Crystal record: Y6AlGaC2 (Fm-3m)

Y6AlGaC2 was built from Y3GaC (Pm-3m) by making a 1 + 1 superlattice of Ga and Al (111) planes (on the ordered crystal's own axes).

Structure relaxed by r2SCAN in the program VASP. Relaxed separately: PBEsol (VASP), the machine-learned potential SevenNet-l3i5 and LDA (Quantum ESPRESSO).

Computing times, on virtual CPUs of a shared Intel Xeon server
Method | k-points | One run
r2SCAN (VASP) | 5×5×5 | not given
r2SCAN (GPAW) | 5×5×5 | 7.3 min on 8 CPUs
PBEsol (VASP) | 5×5×5 | not given
LDA (Quantum ESPRESSO) | 5×5×5 | not given
MS2 (VASP) | 5×5×5 | not given
SevenNet-l3i5 | n/a | under 1 s on 1 CPU
One run is the wall time to compute the 10-atom cell from scratch, at fixed geometry with those k-points, plus any analysis of its bands, orbitals and charges, which differs between methods.

The formation energy's elemental references include diamond-cubic C.

Property | Method and value
Formation energy (eV/atom) | r2SCAN gives −0.621, PBEsol gives −0.486, SevenNet-l3i5 gives −0.488, LDA gives −0.482
Volume per atom (Å³) | r2SCAN gives 23.12, PBEsol gives 22.42, SevenNet-l3i5 gives 23.27, LDA gives 21.82
Bulk modulus (GPa) | SevenNet-l3i5 gives 81

It has no band gap in r2SCAN.

At 0 K, SevenNet-l3i5 finds it unstable, with imaginary vibration at the zone centre (down to 40i cm⁻¹).

The crystal is cubic (Fm-3m). Its primitive cell in POSCAR format:
Y6AlGaC2
1.0
6.8893 0 0
-3.4447 5.9663 0
3.4447 -1.9888 5.6251
C Al Ga Y
2 1 1 6
Direct
0.25 0.75 0.25
0.75 0.25 0.75
0 0 0
0.5 0.5 0.5
0.5 0 0
0 0.5 0.5
0 0.5 0
0.5 0 0.5
0.5 0.5 0
0 0 0.5